Trigonal GaAl2PSb2 from first principles

The starting structure is that of AlSb (F-43m), with 1/3 of the Al replaced by Ga and 1/3 of the Sb replaced by P in one ordered arrangement.

We optimised the atoms and lattice with plane-wave PBE in VASP, keeping the symmetry. We then ran the hybrid HSE06@PBE (GPAW) on the result. For comparison we relaxed it with the machine-learned potential PET-OMat-S+D3(BJ).

Computing times, on virtual CPUs of a shared server
Method | k-points | One run
PBE (VASP) | 8×8×1 | not given
SCAN (GPAW) | 8×8×1 | 10 min on 4 CPUs
HSE06@PBE (GPAW) | 4×4×1 | 70 s on 4 CPUs
PET-OMat-S+D3(BJ) | n/a | under 1 s on 1 CPU
One run is the wall time to compute the 12-atom cell from scratch, at fixed geometry with those k-points, plus any analysis of its bands, orbitals and charges, which differs between methods.

The formation energy's elemental references include orthorhombic P.

data_GaAl2PSb2
_symmetry_space_group_name_H-M 'P3m1'
_symmetry_Int_Tables_number 156
_cell_length_a 4.228
_cell_length_b 4.228
_cell_length_c 20.777
_cell_angle_alpha 90
_cell_angle_beta 90
_cell_angle_gamma 120
loop_
_atom_site_label
_atom_site_fract_x
_atom_site_fract_y
_atom_site_fract_z
Al1 0 0 0.9856
Al2 0.3333 0.6667 0.662
Al3 0 0 0.5152
Al4 0.6667 0.3333 0.3379
P1 0.6667 0.3333 0.954
P2 0 0 0.6303
Ga1 0.6667 0.3333 0.8386
Ga2 0.3333 0.6667 0.162
Sb1 0.3333 0.6667 0.7914
Sb2 0.6667 0.3333 0.4671
Sb3 0.3333 0.6667 0.2906
Sb4 0 0 0.1152

Property | Method and value
Band gap (eV) | PBE gives 0.09, HSE06@PBE gives 0.69
Formation energy (eV/atom) | PBE gives −0.233, PET-OMat-S+D3(BJ) gives −0.162
Volume per atom (Å³) | PBE gives 26.81, PET-OMat-S+D3(BJ) gives 25.83
Bulk modulus (GPa) | PET-OMat-S+D3(BJ) gives 60

The PBE gap is so narrow that the bands may be crossed or inverted.

At 0 K, PET-OMat-S+D3(BJ) finds no imaginary vibration in a supercell of 48 atoms.